Relaxed structures: BaPt2Al2

In BaPt2Al2, one Al atom in 12 (4-fold site) was replaced by Zn, Sn or Hg. All runs used one cell of 30 atoms, in which the atoms and the lattice relaxed.

BaPt2Al2 (Cmme), relaxed in r2SCAN:
{"group": "Cmme", "cell": {"a": 6.188, "b": 6.484, "c": 10.482}, "sites": [["Al", "4b", 0.25, 0, 0.5], ["Al", "4g", 0, 0.25, 0.1135], ["Ba", "4g", 0, 0.25, 0.7547], ["Pt", "4a", 0.25, 0, 0], ["Pt", "4g", 0, 0.25, 0.3756]]}

BaPt2Al2 (Cmme), relaxed in PBEsol:
{"group": "Cmme", "cell": {"a": 6.153, "b": 6.409, "c": 10.374}, "sites": [["Al", "4b", 0.25, 0, 0.5], ["Al", "4g", 0, 0.25, 0.1169], ["Ba", "4g", 0, 0.25, 0.755], ["Pt", "4a", 0.25, 0, 0], ["Pt", "4g", 0, 0.25, 0.374]]}

Zn substituting for Al (4-fold site) in BaPt2Al2 (Cmme), 1 in 12, relaxed in r2SCAN:
{"group": "C222", "cell": {"a": 6.217, "b": 19.415, "c": 10.438}, "sites": [["Al", "2c", 0, 0.5, 0.5], ["Al", "4h", 0, 0.167, 0.5], ["Al", "4h", 0, 0.3324, 0.5], ["Al", "4k", 0.25, 0.25, 0.8858], ["Al", "8l", 0.2481, 0.4166, 0.1139], ["Ba", "4k", 0.25, 0.25, 0.2449], ["Ba", "8l", 0.2467, 0.0826, 0.7525], ["Pt", "2a", 0, 0, 0], ["Pt", "2b", 0, 0.5, 0], ["Pt", "4g", 0, 0.1662, 0], ["Pt", "4g", 0, 0.3331, 0], ["Pt", "4k", 0.25, 0.25, 0.6252], ["Pt", "8l", 0.2427, 0.4143, 0.3739], ["Zn", "2d", 0, 0, 0.5]]}

Zn substituting for Al (4-fold site) in BaPt2Al2 (Cmme), 1 in 12, relaxed in PBEsol:
{"group": "C222", "cell": {"a": 6.181, "b": 19.127, "c": 10.365}, "sites": [["Al", "2c", 0, 0.5, 0.5], ["Al", "4h", 0, 0.1665, 0.5], ["Al", "4h", 0, 0.3326, 0.5], ["Al", "4k", 0.25, 0.25, 0.8824], ["Al", "8l", 0.2483, 0.4165, 0.1169], ["Ba", "4k", 0.25, 0.25, 0.245], ["Ba", "8l", 0.247, 0.0825, 0.7528], ["Pt", "2a", 0, 0, 0], ["Pt", "2b", 0, 0.5, 0], ["Pt", "4g", 0, 0.1664, 0], ["Pt", "4g", 0, 0.333, 0], ["Pt", "4k", 0.25, 0.25, 0.6262], ["Pt", "8l", 0.2435, 0.4147, 0.3724], ["Zn", "2d", 0, 0, 0.5]]}

Sn substituting for Al (4-fold site) in BaPt2Al2 (Cmme), 1 in 12, relaxed in r2SCAN:
{"group": "C222", "cell": {"a": 6.286, "b": 19.509, "c": 10.398}, "sites": [["Al", "2c", 0, 0.5, 0.5], ["Al", "4h", 0, 0.1691, 0.5], ["Al", "4h", 0, 0.3314, 0.5], ["Al", "4k", 0.25, 0.25, 0.8873], ["Al", "8l", 0.2473, 0.4164, 0.1137], ["Ba", "4k", 0.25, 0.25, 0.2429], ["Ba", "8l", 0.248, 0.0841, 0.7561], ["Pt", "2a", 0, 0, 0], ["Pt", "2b", 0, 0.5, 0], ["Pt", "4g", 0, 0.1661, 0], ["Pt", "4g", 0, 0.3325, 0], ["Pt", "4k", 0.25, 0.25, 0.6271], ["Pt", "8l", 0.2382, 0.4122, 0.3719], ["Sn", "2d", 0, 0, 0.5]]}

Sn substituting for Al (4-fold site) in BaPt2Al2 (Cmme), 1 in 12, relaxed in PBEsol:
{"group": "C222", "cell": {"a": 6.211, "b": 19.394, "c": 10.306}, "sites": [["Al", "2c", 0, 0.5, 0.5], ["Al", "4h", 0, 0.1688, 0.5], ["Al", "4h", 0, 0.331, 0.5], ["Al", "4k", 0.25, 0.25, 0.8847], ["Al", "8l", 0.2477, 0.4165, 0.1166], ["Ba", "4k", 0.25, 0.25, 0.2426], ["Ba", "8l", 0.2483, 0.0842, 0.7563], ["Pt", "2a", 0, 0, 0], ["Pt", "2b", 0, 0.5, 0], ["Pt", "4g", 0, 0.1662, 0], ["Pt", "4g", 0, 0.3328, 0], ["Pt", "4k", 0.25, 0.25, 0.6284], ["Pt", "8l", 0.2382, 0.4123, 0.371], ["Sn", "2d", 0, 0, 0.5]]}

Hg substituting for Al (4-fold site) in BaPt2Al2 (Cmme), 1 in 12, relaxed in r2SCAN:
{"group": "C222", "cell": {"a": 6.243, "b": 19.672, "c": 10.382}, "sites": [["Al", "2c", 0, 0.5, 0.5], ["Al", "4h", 0, 0.1695, 0.5], ["Al", "4h", 0, 0.3294, 0.5], ["Al", "4k", 0.25, 0.25, 0.8878], ["Al", "8l", 0.2463, 0.4166, 0.1128], ["Ba", "4k", 0.25, 0.25, 0.2415], ["Ba", "8l", 0.2454, 0.0833, 0.7536], ["Hg", "2d", 0, 0, 0.5], ["Pt", "2a", 0, 0, 0], ["Pt", "2b", 0, 0.5, 0], ["Pt", "4g", 0, 0.1656, 0], ["Pt", "4g", 0, 0.3329, 0], ["Pt", "4k", 0.25, 0.25, 0.628], ["Pt", "8l", 0.23, 0.4094, 0.3701]]}

Hg substituting for Al (4-fold site) in BaPt2Al2 (Cmme), 1 in 12, relaxed in PBEsol:
{"group": "C222", "cell": {"a": 6.2, "b": 19.372, "c": 10.333}, "sites": [["Al", "2c", 0, 0.5, 0.5], ["Al", "4h", 0, 0.1682, 0.5], ["Al", "4h", 0, 0.3295, 0.5], ["Al", "4k", 0.25, 0.25, 0.8842], ["Al", "8l", 0.2466, 0.4164, 0.1152], ["Ba", "4k", 0.25, 0.25, 0.2421], ["Ba", "8l", 0.2458, 0.0831, 0.7541], ["Hg", "2d", 0, 0, 0.5], ["Pt", "2a", 0, 0, 0], ["Pt", "2b", 0, 0.5, 0], ["Pt", "4g", 0, 0.166, 0], ["Pt", "4g", 0, 0.3325, 0], ["Pt", "4k", 0.25, 0.25, 0.6285], ["Pt", "8l", 0.2307, 0.41, 0.3686]]}
